Relaxed structures: C2H6Br5SeTa

In C2H6Br5SeTa, every H atom was replaced by F or Cl. Each began in the structure of C2H6Br5SeTa, and the atoms and the lattice relaxed within its symmetry.

C2F6Br5SeTa (Cmc21), relaxed in rVV10:
{"group": "Cmc2_1", "cell": {"a": 8.466, "b": 14.167, "c": 11.523}, "sites": [["Br", "4a", 0, 0.0367, 0.7289], ["Br", "4a", 0, 0.1636, 0.0209], ["Br", "4a", 0, 0.2798, 0.6147], ["Br", "8b", 0.2079, 0.2756, 0.3203], ["C", "8b", 0.1747, 0.4378, 0.9875], ["F", "8b", 0.1623, 0.4746, 0.5326], ["F", "8b", 0.1706, 0.375, 0.0751], ["F", "8b", 0.1855, 0.0694, 0.4319], ["Se", "4a", 0, 0.4135, 0.8695], ["Ta", "4a", 0, 0.1963, 0.8072]]}

C2Cl6Br5SeTa (Cmc21), relaxed in rVV10:
{"group": "Cmc2_1", "cell": {"a": 10.578, "b": 17.929, "c": 9.058}, "sites": [["Br", "4a", 0, 0.0446, 0.9147], ["Br", "4a", 0, 0.199, 0.6248], ["Br", "4a", 0, 0.2169, 0.163], ["Br", "8b", 0.2328, 0.2047, 0.9012], ["C", "8b", 0.1526, 0.428, 0.9223], ["Cl", "8b", 0.1565, 0.473, 0.4387], ["Cl", "8b", 0.173, 0.3875, 0.0996], ["Cl", "8b", 0.2225, 0.103, 0.3005], ["Se", "4a", 0, 0.3885, 0.8121], ["Ta", "4a", 0, 0.1784, 0.8968]]}
